Relaxed structures: RuPdSi4

The amount of Al in RuPdSi4 was varied, by putting it in place of one Si atom (4-fold site) in cells of 24 and 6 atoms. In each cell the atoms and the lattice relaxed.

Al substituting for Si (4-fold site) in RuPdSi4 (R-3m), 6.25% Al, relaxed in r2SCAN (VASP):
{"group": "R3m", "cell": {"a": 8.106, "c": 19.49}, "sites": [["Al", "3a", 0, 0, 0.3788], ["Pd", "3a", 0, 0, 0.996], ["Pd", "9b", 0.167, 0.334, 0.3336], ["Ru", "3a", 0, 0, 0.5081], ["Ru", "9b", 0.1675, 0.335, 0.8317], ["Si", "3a", 0, 0, 0.1281], ["Si", "3a", 0, 0, 0.6295], ["Si", "3a", 0, 0, 0.8654], ["Si", "9b", 0.0041, 0.502, 0.8708], ["Si", "9b", 0.0055, 0.5028, 0.1305], ["Si", "9b", 0.1674, 0.3349, 0.7077], ["Si", "9b", 0.1689, 0.3378, 0.957]]}

Al substituting for Si (4-fold site) in RuPdSi4 (R-3m), 6.25% Al, relaxed in PBEsol (VASP):
{"group": "R3m", "cell": {"a": 8.081, "c": 19.504}, "sites": [["Al", "3a", 0, 0, 0.3785], ["Pd", "3a", 0, 0, 0.9965], ["Pd", "9b", 0.1674, 0.3347, 0.3335], ["Ru", "3a", 0, 0, 0.5073], ["Ru", "9b", 0.1674, 0.3347, 0.832], ["Si", "3a", 0, 0, 0.1276], ["Si", "3a", 0, 0, 0.6285], ["Si", "3a", 0, 0, 0.8668], ["Si", "9b", 0.0036, 0.5018, 0.8712], ["Si", "9b", 0.0048, 0.5024, 0.1299], ["Si", "9b", 0.1675, 0.335, 0.7083], ["Si", "9b", 0.1686, 0.3372, 0.9568]]}

Al substituting for Si (4-fold site) in RuPdSi4 (R-3m), 25% Al, relaxed in r2SCAN (VASP) (doubtful):
6
Lattice="2.0008 3.4655 0 2.0008 -3.4655 0 -2.0008 -1.1552 -6.7263" pbc="T T T"
Si 0 -2.31 -5.866
Al 2.001 -1.155 -4.297
Pd 2.001 1.155 -3.304
Si 0 0 -2.464
Si 2.001 1.155 -0.811
Ru 0 0 -0.073

Al substituting for Si (4-fold site) in RuPdSi4 (R-3m), 25% Al, relaxed in PBEsol (VASP):
6
Lattice="1.994 3.4537 0 1.994 -3.4537 0 -1.994 -1.1512 -6.7393" pbc="T T T"
Si 0 -2.302 -5.875
Al 1.994 -1.151 -4.309
Pd 1.994 1.151 -3.31
Si 0 0 -2.461
Si 1.994 1.151 -0.821
Ru 0 0 -0.071
